Li2MnF4 (P4322)

The starting structure is Materials Project mp-777589.

Method
VASP relaxed the atoms and the lattice in PBE+U, with PBE PAW potentials (Li_sv, F, Mn_pv), a 520 eV cutoff, Gaussian smearing of 0.05 eV, U = 3.9 eV on Mn d and 4×4×3 k-points along the computed cell's own vectors. r2SCAN was run once at that geometry, with no U, from the same starting spins. The spins are collinear and spin–orbit coupling is left out, so no moment has an orbital part. An atom's moment is the part within a sphere round it, so the atoms' moments needn't add up to the cell's. In a test, such moments on V to Ni lay typically 0.2 to 0.4 μB from measured ordered moments. In a test, a search of spin orders like the one below ended with antiparallel spins for three in four known antiferromagnets, and with parallel ones for seven in eight ferromagnets.

Computing times, on virtual CPUs of a shared Intel Xeon server
Method | k-points | Work | Runs | Total CPU time
PBE+U (VASP) | 4×4×3 | 1 cell of 28 atoms, relaxed | 7 | 4.1 h
r2SCAN (VASP) | 4×4×3 | 1 cell of 28 atoms, fixed geometry | 1 | 93 min
A total includes any relaxation, mostly from another method's geometry, and further runs for band edges, spin states, other properties or references, whose cells and meshes can differ.

The PBE+U formation energy is against the pure elements, each relaxed by the same method but with no U on Mn. It includes the fitted corrections of Wang et al. (2021) that the Materials Project uses: −0.462 eV for each F and −1.668 eV for each Mn. In a test on known compounds, such values lay typically 0.05 eV per atom from measured enthalpies, and over 0.18 in one case of ten. It doesn't show whether the crystal is stable against other compounds.

Structure
The crystal is tetragonal (P4322). Its 28-atom cell in POSCAR format:
Li2MnF4
1.0
6.1098 0 0
0 6.1098 0
0 0 8.553
Li F Mn
8 16 4
Direct
0 0.2105 0
0 0.7895 0.5
0.2496 0.2496 0.625
0.2496 0.7504 0.875
0.2105 0 0.25
0.7895 0 0.75
0.7504 0.2496 0.375
0.7504 0.7504 0.125
0.0004 0.2417 0.2375
0.0004 0.7583 0.2625
0.2417 0.0004 0.0125
0.2417 0.9996 0.4875
0.2483 0.5204 0.4998
0.2483 0.4796 0.0002
0.5204 0.2483 0.7502
0.5204 0.7517 0.7498
0.4796 0.2483 0.2498
0.4796 0.7517 0.2502
0.7517 0.5204 0.5002
0.7517 0.4796 0.9998
0.7583 0.9996 0.5125
0.7583 0.0004 0.9875
0.9996 0.2417 0.7625
0.9996 0.7583 0.7375
0.2262 0.5 0.25
0.5 0.2262 0
0.5 0.7738 0.5
0.7738 0.5 0.75

Spin moments in μB, in the same order of atoms:
PBE+U: 0.00 0.00 0.00 0.00 0.00 0.00 0.00 0.00 0.02 0.02 −0.02 −0.02 0.00 0.00 0.00 0.00 0.00 0.00 0.00 0.00 −0.02 −0.02 0.02 0.02 4.67 −4.67 −4.67 4.67
r2SCAN: 0.00 0.00 0.00 0.00 0.00 0.00 0.00 0.00 0.03 0.03 −0.03 −0.03 0.00 0.00 0.00 0.00 0.00 0.00 0.00 0.00 −0.03 −0.03 0.03 0.03 4.61 −4.61 −4.61 4.61

Results
Property | Method and value
Net spin moment of the 28-atom cell | PBE+U gives 0.00 μB, r2SCAN gives 0.00 μB
Formation energy | PBE+U gives −3.081 eV/atom
Volume | PBE+U gives 11.40 Å³ per atom

In PBE+U the state given has antiparallel spins that cancel, and a gap at the computed k-points. Its spins started with sizes of 5 μB on Mn. The crystal was first relaxed from a start with parallel spins, and two other patterns of signs were then tried at that geometry. The lower lay 4 meV per atom of Mn below the first state, so it was relaxed in its turn and is the one given. The first had parallel spins, with a net moment of 20.00 μB for this cell. So small a difference leaves the true order open. The relaxation kept the symmetry of the atoms and their starting spins. Any distortions of under 0.02 Å were then averaged out.